Relaxed structures: Ge3Si3N8

In Ge3Si3N8, every Ge atom was replaced by Ti, Zr, Hf or Pb. Each began in the structure of Ge3Si3N8, and the atoms and the lattice relaxed within its symmetry.

Ti3Si3N8 (Pm), relaxed in PBE (VASP):
{"group": "Pm", "cell": {"a": 7.966, "b": 3.056, "c": 8.082, "beta": 118.74}, "sites": [["N", "1a", 0.0294, 0, 0.7024], ["N", "1a", 0.3094, 0, 0.3311], ["N", "1a", 0.6717, 0, 0.9909], ["N", "1a", 0.6838, 0, 0.3466], ["N", "1b", 0.3173, 0.5, 0.0082], ["N", "1b", 0.3224, 0.5, 0.6732], ["N", "1b", 0.7094, 0.5, 0.6615], ["N", "1b", 0.9538, 0.5, 0.2907], ["Si", "1a", 0.7766, 0, 0.592], ["Si", "1a", 0.8251, 0, 0.2369], ["Si", "1b", 0.1642, 0.5, 0.7651], ["Ti", "1a", 0.4132, 0, 0.1646], ["Ti", "1b", 0.2288, 0.5, 0.4064], ["Ti", "1b", 0.595, 0.5, 0.8303]]}

Zr3Si3N8 (Pm), relaxed in PBE (VASP):
{"group": "Pm", "cell": {"a": 8.209, "b": 3.176, "c": 8.315, "beta": 116.79}, "sites": [["N", "1a", 0.0302, 0, 0.702], ["N", "1a", 0.3234, 0, 0.328], ["N", "1a", 0.6537, 0, 0.0156], ["N", "1a", 0.7008, 0, 0.3642], ["N", "1b", 0.3056, 0.5, 0.9893], ["N", "1b", 0.3136, 0.5, 0.6714], ["N", "1b", 0.7221, 0.5, 0.6691], ["N", "1b", 0.9395, 0.5, 0.2728], ["Si", "1a", 0.787, 0, 0.598], ["Si", "1a", 0.8249, 0, 0.2441], ["Si", "1b", 0.1574, 0.5, 0.76], ["Zr", "1a", 0.4296, 0, 0.149], ["Zr", "1b", 0.224, 0.5, 0.397], ["Zr", "1b", 0.5883, 0.5, 0.8394]]}

Hf3Si3N8 (Pm), relaxed in PBE (VASP):
{"group": "Pm", "cell": {"a": 8.171, "b": 3.17, "c": 8.228, "beta": 116.67}, "sites": [["Hf", "1a", 0.4312, 0, 0.15], ["Hf", "1b", 0.2233, 0.5, 0.395], ["Hf", "1b", 0.586, 0.5, 0.8387], ["N", "1a", 0.0305, 0, 0.7041], ["N", "1a", 0.3213, 0, 0.3258], ["N", "1a", 0.652, 0, 0.0132], ["N", "1a", 0.7003, 0, 0.364], ["N", "1b", 0.309, 0.5, 0.9919], ["N", "1b", 0.313, 0.5, 0.669], ["N", "1b", 0.7214, 0.5, 0.672], ["N", "1b", 0.941, 0.5, 0.2717], ["Si", "1a", 0.7869, 0, 0.6001], ["Si", "1a", 0.8255, 0, 0.243], ["Si", "1b", 0.1585, 0.5, 0.7614]]}

Pb3Si3N8 (Pm), relaxed in PBE (VASP):
{"group": "Pm", "cell": {"a": 8.217, "b": 3.195, "c": 8.642, "beta": 118.14}, "sites": [["N", "1a", 0.0043, 0, 0.6353], ["N", "1a", 0.3638, 0, 0.7214], ["N", "1a", 0.4, 0, 0.3833], ["N", "1a", 0.7037, 0, 0.0317], ["N", "1b", 0.0087, 0.5, 0.2643], ["N", "1b", 0.2426, 0.5, 0.9267], ["N", "1b", 0.6678, 0.5, 0.7441], ["N", "1b", 0.6725, 0.5, 0.2936], ["Pb", "1a", 0.1609, 0, 0.4382], ["Pb", "1b", 0.3792, 0.5, 0.211], ["Pb", "1b", 0.8031, 0.5, 0.5756], ["Si", "1a", 0.2239, 0, 0.8203], ["Si", "1a", 0.6018, 0, 0.8004], ["Si", "1b", 0.7678, 0.5, 0.154]]}

Zr3Si3N8 (Pm), held on the lattice of Ge3Si3N8, relaxed in PBE (VASP):
{"group": "Pm", "cell": {"a": 7.875, "b": 3.014, "c": 7.881, "beta": 119.61}, "sites": [["N", "1a", 0.0205, 0, 0.4081], ["N", "1a", 0.3621, 0, 0.6761], ["N", "1a", 0.3624, 0, 0.9996], ["N", "1a", 0.641, 0, 0.6047], ["N", "1b", 0.2393, 0.5, 0.313], ["N", "1b", 0.6951, 0.5, 0.3492], ["N", "1b", 0.6982, 0.5, 0.9328], ["N", "1b", 0.98, 0.5, 0.7598], ["Si", "1a", 0.2538, 0, 0.4337], ["Si", "1a", 0.6041, 0, 0.8069], ["Si", "1b", 0.7419, 0.5, 0.5833], ["Zr", "1a", 0.1284, 0, 0.7281], ["Zr", "1b", 0.4042, 0.5, 0.1706], ["Zr", "1b", 0.8689, 0.5, 0.2342]]}
